Relaxed structures: MnPd

In MnPd, every Pd atom was replaced by Ni, Ir or Pt. Each began in the structure of MnPd, and the atoms and the lattice relaxed within its symmetry.

MnNi (P4/mmm), spin-polarized, relaxed in PBE (VASP):
{"group": "P4/mmm", "cell": {"a": 2.998, "c": 2.7}, "sites": [["Mn", "1a", 0, 0, 0], ["Ni", "1d", 0.5, 0.5, 0.5]]}

MnIr (P4/mmm), spin-polarized, relaxed in PBE (VASP):
{"group": "P4/mmm", "cell": {"a": 2.71, "c": 3.608}, "sites": [["Ir", "1d", 0.5, 0.5, 0.5], ["Mn", "1a", 0, 0, 0]]}

MnPt (P4/mmm), spin-polarized, relaxed in PBE (VASP):
{"group": "P4/mmm", "cell": {"a": 2.8, "c": 3.728}, "sites": [["Mn", "1a", 0, 0, 0], ["Pt", "1d", 0.5, 0.5, 0.5]]}

MnNi (P4/mmm), held on the lattice of MnPd, spin-polarized, relaxed in PBE (VASP):
{"group": "P4/mmm", "cell": {"a": 2.842, "c": 3.656}, "sites": [["Mn", "1a", 0, 0, 0], ["Ni", "1d", 0.5, 0.5, 0.5]]}
